Relaxed structures: Pt2NiCu4

In Pt2NiCu4, a fraction x of the Ni atoms was replaced by Co. Every composition used one cell of 14 atoms with 2 of these sites, and the atoms and the lattice relaxed.

Pt2NiCu4 (C2/m), relaxed in r2SCAN (VASP):
{"group": "C2/m", "cell": {"a": 4.591, "b": 2.66, "c": 14.671, "beta": 96.19}, "sites": [["Cu", "4i", 0.1445, 0.5, 0.9325], ["Cu", "4i", 0.2115, 0, 0.6328], ["Ni", "2d", 0, 0.5, 0.5], ["Pt", "4i", 0.0717, 0, 0.2172]]}

Pt2NiCu4 (C2/m), relaxed in PBEsol (VASP):
{"group": "C2/m", "cell": {"a": 4.567, "b": 2.644, "c": 14.607, "beta": 96.15}, "sites": [["Cu", "4i", 0.144, 0.5, 0.9322], ["Cu", "4i", 0.2112, 0, 0.6332], ["Ni", "2d", 0, 0.5, 0.5], ["Pt", "4i", 0.0722, 0, 0.2171]]}

Pt2CoCu4 (C2/m), spin-polarized, relaxed in r2SCAN (VASP):
{"group": "C2/m", "cell": {"a": 4.587, "b": 2.654, "c": 14.859, "beta": 96.08}, "sites": [["Co", "2d", 0, 0.5, 0.5], ["Cu", "4i", 0.1445, 0.5, 0.9333], ["Cu", "4i", 0.212, 0, 0.6362], ["Pt", "4i", 0.0712, 0, 0.2149]]}

Pt2CoCu4 (C2/m), spin-polarized, relaxed in PBEsol (VASP):
{"group": "C2/m", "cell": {"a": 4.56, "b": 2.64, "c": 14.695, "beta": 96.14}, "sites": [["Co", "2d", 0, 0.5, 0.5], ["Cu", "4i", 0.1443, 0.5, 0.9326], ["Cu", "4i", 0.2115, 0, 0.6346], ["Pt", "4i", 0.0719, 0, 0.2162]]}
